Relaxed structures: NaLaZr2O6

Hydrostatic pressure was applied to NaLaZr2O6. The atoms and the lattice relaxed at each pressure.

NaLaZr2O6 (P4/mmm), unstable to distortion according to a learned potential, relaxed in PBE:
{"group": "P4/mmm", "cell": {"a": 4.11, "c": 8.371}, "sites": [["La", "1a", 0, 0, 0], ["Na", "1b", 0, 0, 0.5], ["O", "1c", 0.5, 0.5, 0], ["O", "1d", 0.5, 0.5, 0.5], ["O", "4i", 0, 0.5, 0.2172], ["Zr", "2h", 0.5, 0.5, 0.2535]]}

NaLaZr2O6 (P4/mmm), at 4 GPa, relaxed in PBE:
{"group": "P4/mmm", "cell": {"a": 4.074, "c": 8.318}, "sites": [["La", "1a", 0, 0, 0], ["Na", "1b", 0, 0, 0.5], ["O", "1c", 0.5, 0.5, 0], ["O", "1d", 0.5, 0.5, 0.5], ["O", "4i", 0, 0.5, 0.2172], ["Zr", "2h", 0.5, 0.5, 0.2542]]}

NaLaZr2O6 (P4/mmm), at 8 GPa, relaxed in PBE:
{"group": "P4/mmm", "cell": {"a": 4.041, "c": 8.269}, "sites": [["La", "1a", 0, 0, 0], ["Na", "1b", 0, 0, 0.5], ["O", "1c", 0.5, 0.5, 0], ["O", "1d", 0.5, 0.5, 0.5], ["O", "4i", 0, 0.5, 0.2172], ["Zr", "2h", 0.5, 0.5, 0.2547]]}

NaLaZr2O6 (P4/mmm), at 12 GPa, relaxed in PBE:
{"group": "P4/mmm", "cell": {"a": 4.01, "c": 8.226}, "sites": [["La", "1a", 0, 0, 0], ["Na", "1b", 0, 0, 0.5], ["O", "1c", 0.5, 0.5, 0], ["O", "1d", 0.5, 0.5, 0.5], ["O", "4i", 0, 0.5, 0.217], ["Zr", "2h", 0.5, 0.5, 0.2553]]}

NaLaZr2O6 (P4/mmm), at 16 GPa, relaxed in PBE:
{"group": "P4/mmm", "cell": {"a": 3.982, "c": 8.186}, "sites": [["La", "1a", 0, 0, 0], ["Na", "1b", 0, 0, 0.5], ["O", "1c", 0.5, 0.5, 0], ["O", "1d", 0.5, 0.5, 0.5], ["O", "4i", 0, 0.5, 0.2169], ["Zr", "2h", 0.5, 0.5, 0.2558]]}
